Relaxed structures: SnS2

In SnS2, every S atom was replaced by O or Se. Each began in the structure of SnS2, and the atoms and the lattice relaxed within its symmetry.

SnO2 (P-3m1), relaxed in PBE+D3(BJ) (VASP):
{"group": "P-3m1", "cell": {"a": 3.222, "c": 4.564}, "sites": [["O", "2d", "1/3", "2/3", 0.2216], ["Sn", "1a", 0, 0, 0]]}
